Relaxed structures: VNbN2

Hydrostatic pressure was applied to VNbN2. The atoms and the lattice relaxed at each pressure.

VNbN2 (P3m1), at 1.5 GPa, relaxed in PBE (Quantum ESPRESSO):
{"group": "P3m1", "cell": {"a": 3.097, "c": 5.724}, "sites": [["N", "1b", "1/3", "2/3", 0.3858], ["N", "1c", "2/3", "1/3", 0.8353], ["Nb", "1b", "1/3", "2/3", 0.0337], ["V", "1c", "2/3", "1/3", 0.5152]]}

VNbN2 (P3m1), at 3 GPa, relaxed in PBE (Quantum ESPRESSO):
{"group": "P3m1", "cell": {"a": 3.088, "c": 5.72}, "sites": [["N", "1b", "1/3", "2/3", 0.3856], ["N", "1c", "2/3", "1/3", 0.8351], ["Nb", "1b", "1/3", "2/3", 0.0339], ["V", "1c", "2/3", "1/3", 0.5154]]}

VNbN2 (P3m1), at 6 GPa, relaxed in PBE (Quantum ESPRESSO):
{"group": "P3m1", "cell": {"a": 3.07, "c": 5.713}, "sites": [["N", "1b", "1/3", "2/3", 0.3853], ["N", "1c", "2/3", "1/3", 0.8347], ["Nb", "1b", "1/3", "2/3", 0.0342], ["V", "1c", "2/3", "1/3", 0.5158]]}
